Tetragonal ZrTi5Fe4Cu2 from first principles

ZrTi5Fe4Cu2 was modelled from Zr3Fe2Cu (P4/mmm) by replacing 83.3% of the Zr by Ti in an ordered pattern.

The geometry is from r2SCAN (VASP, 500 eV cutoff) under symmetry constraints. Values from PBEsol (VASP), the machine-learned potential PET-OMat-S and LDA (GPAW) follow a separate relaxation.

Computing times, on virtual CPUs of a shared Intel Xeon server
Method | k-points | One run
r2SCAN (VASP) | 7×7×7 | not given
PBEsol (VASP) | 7×7×7 | not given
LDA (GPAW) | 7×7×7 | 12 min on 8 CPUs
MS2 (GPAW) | 7×7×7 | 27 min on 8 CPUs
PET-OMat-S | n/a | under 1 s on 1 CPU
One run is the wall time to compute the 12-atom cell from scratch, at fixed geometry with those k-points, plus any analysis of its bands, orbitals and charges, which differs between methods.

The properties listed below are for a state with no moment on Fe. Optical values are for the mean permittivity over polarisations, from direct transitions, broadened by 0.1 eV or more, and lack excitons, local fields and phonons. They have a k-mesh of their own (10×10×10), which can leave them a few per cent off. Free electrons have Gaussian fillings of 0.2 eV here, and an assumed damping of 0.1 eV. In tests on known metals, the reflectance of orange or red light was typically 5 points off, but up to 30 in coloured ones such as copper and gold. In tests on known crystals, the index and extinction at 193 nm were typically 0.1 off, and at times 0.6. The density of states is a broadened average over interpolated bands, and can be 20% or more from the value at the Fermi level itself.

Tetragonal, I4/mmm (No. 139), with a = 4.229 Å, c = 18.449 Å
Fe 8g (0, 1/2, 0.0858)
Cu 4d (0, 1/2, 1/4)
Ti 2a (0, 0, 0), 4e (0, 0, 0.1620), 4e (0, 0, 0.3359)
Zr 2b (0, 0, 1/2)

Property | r2SCAN | PBEsol | PET-OMat-S | LDA
Formation energy (eV/atom) | −0.106 | −0.272 | −0.243 | −0.321
Volume per atom (Å³) | 13.75 | 13.42 | 13.97 | 13.01
Reflectance at 589 nm (%) | 52.9 | 54.1 | n/a | n/a
Refractive index at 589 nm | 3.95 | 3.71 | n/a | n/a
Extinction coefficient at 193 nm | 2.45 | 2.40 | n/a | n/a
Bulk modulus (GPa) | n/a | n/a | 143 | n/a
Density of states within 0.4 eV of E_F (states/eV per atom) | 0.70 | 0.86 | n/a | 0.84

It has no band gap in r2SCAN, and the states at the Fermi level are mainly Ti d and Fe d.

At 0 K, PET-OMat-S finds no imaginary vibration in a supercell of 48 atoms. Its r2SCAN energy of mixing from Zr3Fe2Cu and Ti3Fe2Cu in the P4/mmm structure is +37 meV/atom.